Li2Au2NCl (Immm)

Li2Au2NCl was derived from Li2Cu2NCl (Immm; itself made from LiCuS by substitution) by replacing Cu by Au.

Method
PBEsol: plane-wave DFT, gave the structure
PBE0: hybrid DFT, at the PBEsol geometry
PET-MAD-S 1.6: machine-learned potential, relaxed for itself
r2SCAN+D3(BJ): meta-GGA DFT, relaxed for itself

Computing times, on virtual CPUs of a shared Intel Xeon (Granite Rapids) server
Method | k-points | One run
PBEsol | 7×7×7 | 2.7 min on 1 CPU
r2SCAN+D3(BJ) | 7×7×7 | 2.7 min on 2 CPUs
PBE0 | 4×4×4 | 3.1 min on 4 CPUs
PET-MAD-S 1.6 | n/a | under 1 s on 1 CPU
One run is the wall time to compute the 12-atom cell from scratch, at fixed geometry with those k-points, plus any analysis of its bands, orbitals and charges, which differs between methods.

The cell's proportions changed by 30% as it relaxed.

Structure
Orthorhombic, Immm (No. 71), with a = 4.028 Å, b = 9.924 Å, c = 10.435 Å
Li 4j (0, 1/2, 0.1131), 4h (0, 0.180, 1/2)
N 4g (0, 0.340, 0)
Cl 4i (0, 0, 0.2672)
Au 8l (0, 0.198, 0.1387)

Properties
Band gap (eV): PBEsol gives 0.76, PBE0 gives 2.24, r2SCAN+D3(BJ) gives 1.47
Formation energy (eV/atom): PBEsol gives −0.323, PET-MAD-S 1.6 gives −0.414, r2SCAN+D3(BJ) gives −0.404
Volume per atom (Å³): PBEsol gives 17.38, PET-MAD-S 1.6 gives 17.83, r2SCAN+D3(BJ) gives 17.43
Bulk modulus (GPa): PBEsol gives 44, PET-MAD-S 1.6 gives 42
Harmonic-mean electron mass (m_e): PBEsol gives 0.235, r2SCAN+D3(BJ) gives 0.271
Harmonic-mean hole mass (m_e): PBEsol gives 0.67, r2SCAN+D3(BJ) gives 2.90
Shear modulus (GPa): PBEsol gives 12, PET-MAD-S 1.6 gives 8

In PBEsol the gap is indirect; the valence edge is mainly Au d and Au s.

Stability
At 0 K, PBEsol finds no imaginary vibration at the zone centre.